Relaxed structures: SrMgAg2In2

Shear strain was applied to SrMgAg2In2 between [1-100] and [0001]. The strain is the decrease of the right angle between them, in hundredths of a radian. Only the atoms relaxed in the strained cells.

SrMgAg2In2 (P-3m1), relaxed in LDA (VASP):
{"group": "P-3m1", "cell": {"a": 4.663, "c": 7.37}, "sites": [["Ag", "2d", "1/3", "2/3", 0.3273], ["In", "2d", "1/3", "2/3", 0.7173], ["Mg", "1b", 0, 0, 0.5], ["Sr", "1a", 0, 0, 0]]}

SrMgAg2In2 (P-3m1), relaxed in HISS+SOC (our DFT code):
{"group": "P-3m1", "cell": {"a": 4.782, "c": 7.639}, "sites": [["Ag", "2d", "1/3", "2/3", 0.3196], ["In", "2d", "1/3", "2/3", 0.7097], ["Mg", "1b", 0, 0, 0.5], ["Sr", "1a", 0, 0, 0]]}

SrMgAg2In2 (P-3m1), +1.5% shear strain between [1-100] and [0001], relaxed in r2SCAN (our DFT code):
{"group": "C2/m", "cell": {"a": 8.24, "b": 4.757, "c": 7.615, "beta": 90.86}, "sites": [["Ag", "4i", 0.1675, 0.5, 0.3264], ["In", "4i", 0.1663, 0.5, 0.7113], ["Mg", "2c", 0, 0, 0.5], ["Sr", "2a", 0, 0, 0]]}

SrMgAg2In2 (P-3m1), +1.5% shear strain between [1-100] and [0001], relaxed in PBEsol (our DFT code):
{"group": "C2/m", "cell": {"a": 8.183, "b": 4.724, "c": 7.47, "beta": 90.86}, "sites": [["Ag", "4i", 0.1676, 0.5, 0.3249], ["In", "4i", 0.1662, 0.5, 0.7154], ["Mg", "2c", 0, 0, 0.5], ["Sr", "2a", 0, 0, 0]]}

SrMgAg2In2 (P-3m1), +1.5% shear strain between [1-100] and [0001], relaxed in r2SCAN+SOC (our DFT code):
{"group": "C2/m", "cell": {"a": 8.239, "b": 4.756, "c": 7.606, "beta": 90.86}, "sites": [["Ag", "4i", 0.1675, 0.5, 0.326], ["In", "4i", 0.1663, 0.5, 0.711], ["Mg", "2c", 0, 0, 0.5], ["Sr", "2a", 0, 0, 0]]}

SrMgAg2In2 (P-3m1), +1.5% shear strain between [1-100] and [0001], relaxed in HSE06 (our DFT code):
{"group": "C2/m", "cell": {"a": 8.297, "b": 4.79, "c": 7.624, "beta": 90.86}, "sites": [["Ag", "4i", 0.1676, 0.5, 0.3192], ["In", "4i", 0.1661, 0.5, 0.7115], ["Mg", "2c", 0, 0, 0.5], ["Sr", "2a", 0, 0, 0]]}

SrMgAg2In2 (P-3m1), +1.5% shear strain between [1-100] and [0001], relaxed in HISS+SOC (our DFT code):
{"group": "C2/m", "cell": {"a": 8.283, "b": 4.782, "c": 7.639, "beta": 90.86}, "sites": [["Ag", "4i", 0.1675, 0.5, 0.3195], ["In", "4i", 0.1662, 0.5, 0.7097], ["Mg", "2c", 0, 0, 0.5], ["Sr", "2a", 0, 0, 0]]}

SrMgAg2In2 (P-3m1), +3% shear strain between [1-100] and [0001], relaxed in r2SCAN (our DFT code):
{"group": "C2/m", "cell": {"a": 8.241, "b": 4.757, "c": 7.616, "beta": 91.72}, "sites": [["Ag", "4i", 0.1683, 0.5, 0.3263], ["In", "4i", 0.1659, 0.5, 0.7112], ["Mg", "2c", 0, 0, 0.5], ["Sr", "2a", 0, 0, 0]]}

SrMgAg2In2 (P-3m1), +3% shear strain between [1-100] and [0001], relaxed in PBEsol (our DFT code):
{"group": "C2/m", "cell": {"a": 8.183, "b": 4.724, "c": 7.471, "beta": 91.72}, "sites": [["Ag", "4i", 0.1685, 0.5, 0.3248], ["In", "4i", 0.1657, 0.5, 0.7153], ["Mg", "2c", 0, 0, 0.5], ["Sr", "2a", 0, 0, 0]]}

SrMgAg2In2 (P-3m1), +3% shear strain between [1-100] and [0001], relaxed in r2SCAN+SOC (our DFT code):
{"group": "C2/m", "cell": {"a": 8.239, "b": 4.756, "c": 7.607, "beta": 91.72}, "sites": [["Ag", "4i", 0.1683, 0.5, 0.3259], ["In", "4i", 0.1659, 0.5, 0.7109], ["Mg", "2c", 0, 0, 0.5], ["Sr", "2a", 0, 0, 0]]}

SrMgAg2In2 (P-3m1), +3% shear strain between [1-100] and [0001], relaxed in HSE06 (our DFT code):
{"group": "C2/m", "cell": {"a": 8.298, "b": 4.79, "c": 7.625, "beta": 91.72}, "sites": [["Ag", "4i", 0.1686, 0.5, 0.3189], ["In", "4i", 0.1654, 0.5, 0.7113], ["Mg", "2c", 0, 0, 0.5], ["Sr", "2a", 0, 0, 0]]}

SrMgAg2In2 (P-3m1), +3% shear strain between [1-100] and [0001], relaxed in HISS+SOC (our DFT code):
{"group": "C2/m", "cell": {"a": 8.283, "b": 4.782, "c": 7.639, "beta": 91.72}, "sites": [["Ag", "4i", 0.1684, 0.5, 0.3192], ["In", "4i", 0.1656, 0.5, 0.7095], ["Mg", "2c", 0, 0, 0.5], ["Sr", "2a", 0, 0, 0]]}

SrMgAg2In2 (P-3m1), +4.5% shear strain between [1-100] and [0001], relaxed in r2SCAN (our DFT code):
{"group": "C2/m", "cell": {"a": 8.242, "b": 4.757, "c": 7.617, "beta": 92.58}, "sites": [["Ag", "4i", 0.1691, 0.5, 0.3261], ["In", "4i", 0.1654, 0.5, 0.711], ["Mg", "2c", 0, 0, 0.5], ["Sr", "2a", 0, 0, 0]]}

SrMgAg2In2 (P-3m1), +4.5% shear strain between [1-100] and [0001], relaxed in PBEsol (our DFT code):
{"group": "C2/m", "cell": {"a": 8.184, "b": 4.724, "c": 7.472, "beta": 92.58}, "sites": [["Ag", "4i", 0.1694, 0.5, 0.3246], ["In", "4i", 0.1652, 0.5, 0.7151], ["Mg", "2c", 0, 0, 0.5], ["Sr", "2a", 0, 0, 0]]}

SrMgAg2In2 (P-3m1), +4.5% shear strain between [1-100] and [0001], relaxed in LDA (VASP):
{"group": "C2/m", "cell": {"a": 8.079, "b": 4.663, "c": 7.37, "beta": 92.58}, "sites": [["Ag", "4i", 0.1696, 0.5, 0.3269], ["In", "4i", 0.1651, 0.5, 0.717], ["Mg", "2c", 0, 0, 0.5], ["Sr", "2a", 0, 0, 0]]}

SrMgAg2In2 (P-3m1), +4.5% shear strain between [1-100] and [0001], relaxed in r2SCAN+SOC (our DFT code):
{"group": "C2/m", "cell": {"a": 8.24, "b": 4.756, "c": 7.608, "beta": 92.58}, "sites": [["Ag", "4i", 0.1691, 0.5, 0.3258], ["In", "4i", 0.1654, 0.5, 0.7107], ["Mg", "2c", 0, 0, 0.5], ["Sr", "2a", 0, 0, 0]]}

SrMgAg2In2 (P-3m1), +4.5% shear strain between [1-100] and [0001], relaxed in HSE06 (our DFT code):
{"group": "C2/m", "cell": {"a": 8.299, "b": 4.79, "c": 7.626, "beta": 92.58}, "sites": [["Ag", "4i", 0.1696, 0.5, 0.3185], ["In", "4i", 0.1646, 0.5, 0.7109], ["Mg", "2c", 0, 0, 0.5], ["Sr", "2a", 0, 0, 0]]}

SrMgAg2In2 (P-3m1), +4.5% shear strain between [1-100] and [0001], relaxed in HISS+SOC (our DFT code):
{"group": "C2/m", "cell": {"a": 8.284, "b": 4.782, "c": 7.64, "beta": 92.58}, "sites": [["Ag", "4i", 0.1693, 0.5, 0.3189], ["In", "4i", 0.1648, 0.5, 0.7092], ["Mg", "2c", 0, 0, 0.5], ["Sr", "2a", 0, 0, 0]]}
